Ca2SiTe4 (I-42m)

Ca2SiTe4 was derived from Mg2SiTe4 (I-42m) by replacing Mg by Ca.

The geometry is from r2SCAN (our DFT code, 500 eV cutoff) under symmetry constraints. Single-point runs followed with the hybrid HSE06 (VASP). Values from PBEsol (VASP) and the machine-learned potential PET-MAD-S 1.6 follow a separate relaxation.

Computing times, on virtual CPUs of a shared AMD EPYC server
Method | k-points | One run
r2SCAN (our DFT code) | 6×6×6 | 85 s on 1 CPU
r2SCAN (VASP) | 6×6×6 | not given
PBEsol (VASP) | 6×6×6 | not given
DSH (VASP) | 3×3×3 | not given
HSE06 (VASP) | 3×3×3 | not given
PET-MAD-S 1.6 | n/a | under 1 s on 1 CPU
One run is the wall time to compute the 7-atom cell from scratch, at fixed geometry with those k-points, plus any analysis of its bands, orbitals and charges, which differs between methods. One run of DSH (VASP) leaves out the run for its permittivity.

The cell's proportions changed by 31% as it relaxed. Spin-orbit coupling is left out of the properties listed below, though the crystal holds Te.

data_Ca2SiTe4
_symmetry_space_group_name_H-M 'I-42m'
_symmetry_Int_Tables_number 121
_cell_length_a 7.627
_cell_length_b 7.627
_cell_length_c 10.142
_cell_angle_alpha 90
_cell_angle_beta 90
_cell_angle_gamma 90
loop_
_atom_site_label
_atom_site_fract_x
_atom_site_fract_y
_atom_site_fract_z
Ca1 0 0.5 0.25
Si1 0 0 0
Te1 0.2912 0.2912 0.3885

Ca has 4 Te at 3.07 Å; Si has 4 Te at 2.52 Å.

Property | r2SCAN | HSE06 | PBEsol | PET-MAD-S 1.6
Band gap (eV) | 1.68 | 2.18 | 1.16 | n/a
Formation energy (eV/atom) | −0.949 | n/a | −0.733 | −0.949
Volume per atom (Å³) | 42.14 | n/a | 38.94 | 41.77
Harmonic-mean electron mass (m_e) | 0.641 | n/a | 0.622 | n/a
Harmonic-mean hole mass (m_e) | 1.38 | n/a | 1.03 | n/a
Mean electronic permittivity | n/a | n/a | 5.70 | n/a

In r2SCAN the gap is indirect; the valence edge is mainly Te p; the conduction edge is mainly Te p and Si s. The hybrid DSH in the program VASP disagrees on the band gap, giving 2.88 eV.

At 0 K, PBEsol finds it unstable against strain.